VWMo2S6Se2 (P1)

VWMo2S6Se2 was built from WMoS3Se (Cm; itself made from MoS2 by substitution) by replacing 50% of the W by V in an ordered pattern.

Method
We optimised the atoms and lattice with plane-wave r2SCAN+D3(BJ) in our DFT code. For comparison we relaxed it with the hybrid HSE06+D3(BJ) (our DFT code) and rVV10 (our DFT code).

Computing times, on virtual CPUs of a shared AMD EPYC server
Method | k-points | One run
r2SCAN+D3(BJ) (our DFT code) | 6×6×5 | 3.7 min on 1 CPU
rVV10 (our DFT code) | 6×6×5 | 3.3 min on 1 CPU
mTASK (VASP) | 6×6×5 | not given
r2SCAN+D3(BJ)-ATM+SOC (our DFT code) | 6×6×5 | 5.9 min on 4 CPUs
HSE06+D3(BJ) (our DFT code) | 6×6×5 | 2.1 min on 6 CPUs
One run is the wall time to compute the 12-atom cell from scratch, at fixed geometry with those k-points, plus any analysis of its bands, orbitals and charges, which differs between methods.

The formation energy's elemental references include the S8 molecule. HSE06+D3(BJ) (our DFT code): In tests on layered crystals, this functional made a layer's own lattice about 1% too small, and put the layers about 3% too close. HSE06+D3(BJ) tends to make a metal's bands too wide and its moments too large, so a GGA is often nearer to measurement. The density of states is a broadened average over interpolated bands, and can be 20% or more from the value at the Fermi level itself.

Structure
The crystal is triclinic (P1). Its primitive cell in extended XYZ format, in Å:
12
Lattice="-0.7635 -3.216 5.5128 0.7639 -3.216 -5.5128 6.159 1.6076 -0.0432" pbc="T T T"
S 5.148 -1.609 -3.965
S 4.348 -1.608 1.58
S 1.978 -3.216 -3.507
S 1.235 -3.217 2.043
S 4.805 -3.246 -1.147
S 4.809 0.03 -1.147
Se 1.747 -1.581 -0.682
Se 1.745 -4.851 -0.68
Mo 5.752 -3.221 2.685
Mo 5.751 0.005 2.686
V 6.895 -1.608 -5.533
W 6.128 -1.609 -0.024

Stability
At 0 K, r2SCAN+D3(BJ) finds no imaginary vibration at the zone centre.

Properties
Property | r2SCAN+D3(BJ) | HSE06+D3(BJ) | rVV10
Formation energy (eV/atom) | −0.960 | −0.963 | −0.851
Volume per atom (Å³) | 18.18 | 16.79 | 18.92
Bulk modulus (GPa) | n/a | n/a | 55
Density of states within 0.4 eV of E_F (states/eV per atom) | 0.33 | 0.24 | 0.39
Shear modulus (GPa) | n/a | n/a | 33

It has no band gap in r2SCAN+D3(BJ). It has none in HSE06+D3(BJ) either. The tight-binding model GFN1-xTB disagrees on the density of states within 0.4 eV of E_F, giving 0.65 states/eV per atom.